Relaxed structures: CmO2

In CmO2, one O atom in 16 was replaced by N, F or Cl. All runs used one cell of 24 atoms, in which the atoms and the lattice relaxed.

N substituting for O in CmO2 (Fm-3m), 1 in 16, spin-polarized, relaxed in PBEsol:
{"group": "F-43m", "cell": {"a": 10.71}, "sites": [["Cm", "16e", 0.1249, 0.1249, 0.1249], ["Cm", "16e", 0.1253, 0.1253, 0.6253], ["N", "4a", 0, 0, 0], ["O", "4b", 0, 0, 0.5], ["O", "4c", 0.25, 0.25, 0.25], ["O", "4d", 0.25, 0.25, 0.75], ["O", "24f", 0, 0, 0.2487], ["O", "24g", 0.0003, 0.25, 0.75]]}

N substituting for O in CmO2 (Fm-3m), 1 in 16, spin-polarized, relaxed in r2SCAN:
{"group": "F-43m", "cell": {"a": 10.854}, "sites": [["Cm", "16e", 0.1253, 0.1253, 0.6253], ["Cm", "16e", 0.1266, 0.1266, 0.1266], ["N", "4a", 0, 0, 0], ["O", "4b", 0, 0, 0.5], ["O", "4c", 0.25, 0.25, 0.25], ["O", "4d", 0.25, 0.25, 0.75], ["O", "24f", 0, 0, 0.2468], ["O", "24g", 0.0001, 0.25, 0.75]]}

F substituting for O in CmO2 (Fm-3m), 1 in 16, spin-polarized, relaxed in PBEsol:
{"group": "F-43m", "cell": {"a": 10.763}, "sites": [["Cm", "16e", 0.1249, 0.1249, 0.6249], ["Cm", "16e", 0.1283, 0.1283, 0.1283], ["F", "4a", 0, 0, 0], ["O", "4b", 0, 0, 0.5], ["O", "4c", 0.25, 0.25, 0.25], ["O", "4d", 0.25, 0.25, 0.75], ["O", "24f", 0, 0, 0.2463], ["O", "24g", 0.0004, 0.25, 0.25]]}

F substituting for O in CmO2 (Fm-3m), 1 in 16, spin-polarized, relaxed in r2SCAN:
{"group": "F-43m", "cell": {"a": 10.883}, "sites": [["Cm", "16e", 0.1249, 0.1249, 0.6249], ["Cm", "16e", 0.1282, 0.1282, 0.1282], ["F", "4a", 0, 0, 0], ["O", "4b", 0, 0, 0.5], ["O", "4c", 0.25, 0.25, 0.25], ["O", "4d", 0.25, 0.25, 0.75], ["O", "24f", 0, 0, 0.2462], ["O", "24g", 0.0002, 0.25, 0.25]]}

Cl substituting for O in CmO2 (Fm-3m), 1 in 16, spin-polarized, relaxed in PBEsol:
{"group": "F-43m", "cell": {"a": 10.903}, "sites": [["Cl", "4a", 0, 0, 0], ["Cm", "16e", 0.1245, 0.1245, 0.6245], ["Cm", "16e", 0.1333, 0.1333, 0.1333], ["O", "4b", 0, 0, 0.5], ["O", "4c", 0.25, 0.25, 0.25], ["O", "4d", 0.25, 0.25, 0.75], ["O", "24f", 0, 0, 0.2521], ["O", "24g", 0.0032, 0.25, 0.25]]}

Cl substituting for O in CmO2 (Fm-3m), 1 in 16, spin-polarized, relaxed in r2SCAN:
{"group": "F-43m", "cell": {"a": 11.043}, "sites": [["Cl", "4a", 0, 0, 0], ["Cm", "16e", 0.1247, 0.1247, 0.6247], ["Cm", "16e", 0.1336, 0.1336, 0.1336], ["O", "4b", 0, 0, 0.5], ["O", "4c", 0.25, 0.25, 0.25], ["O", "4d", 0.25, 0.25, 0.75], ["O", "24f", 0, 0, 0.2531], ["O", "24g", 0.0031, 0.25, 0.25]]}
